Crystal record: TiNbC (P-3m1)

This crystal was derived from Ta2C (P-3m1) by replacing Ta by Ti, then making a 2 + 2 superlattice of Ti and Nb (0001) planes.

We optimised the atoms and lattice with plane-wave r2SCAN in our DFT code, keeping the symmetry. We then ran RPA@r2SCAN (VASP) on the result. For comparison we relaxed it with the hybrid HSE06 (our DFT code) and PBEsol (VASP).

Computing times, on virtual CPUs of a shared AMD EPYC server
Method | k-points | One run
r2SCAN (our DFT code) | 15×15×4 | 42 s on 1 CPU
r2SCAN (VASP) | 15×15×4 | not given
PBEsol (VASP) | 15×15×4 | not given
r2SCAN+SOC (our DFT code) | 15×15×4 | 2.4 min on 1 CPU
MS-B86bl (VASP) | 15×15×4 | not given
HSE06 (our DFT code) | 14×14×4 | 42 s on 6 CPUs
RPA@r2SCAN (VASP) | n/a | not given
One run is the wall time to compute the 6-atom cell from scratch, at fixed geometry with those k-points, plus any analysis of its bands, orbitals and charges, which differs between methods. The RPA's time for a cell covers about twenty starts of its program, on the primitive cell and several k-meshes, which count as one run.

The formation energy's elemental references include diamond-cubic C. The RPA's numerical error is about 5 meV per atom in a crystal with a clear gap and 15 in one without, or at times three times that, so it doesn't resolve smaller differences. HSE06 tends to make a metal's bands too wide and its moments too large, so a GGA is often nearer to measurement. The density of states is a broadened average over interpolated bands, and can be 20% or more from the value at the Fermi level itself.

{"space_group": "P-3m1 (No. 164)", "abc_angstrom": [3.094, 3.094, 9.891], "angles": [90, 90, 120], "sites": [["C", "2c", 0, 0, 0.2545], ["Nb", "2d", 0.6667, 0.3333, 0.1271], ["Ti", "2d", 0.3333, 0.6667, 0.3723]]}

At 0 K, the machine-learned potential MACE-MPA-0 finds no imaginary vibration in a supercell of 24 atoms.

Method | Formation energy (eV/atom) | Volume per atom (Å³) | Density of states within 0.4 eV of E_F (states/eV per atom)
r2SCAN | −0.682 | 13.67 | 0.73
HSE06 | −0.702 | 13.47 | 0.55
PBEsol | −0.610 | 13.32 | 0.78
RPA@r2SCAN | −0.608 | n/a | n/a

It has no band gap in r2SCAN, and the states at the Fermi level are mainly Ti d and Nb d. It has none in HSE06 either.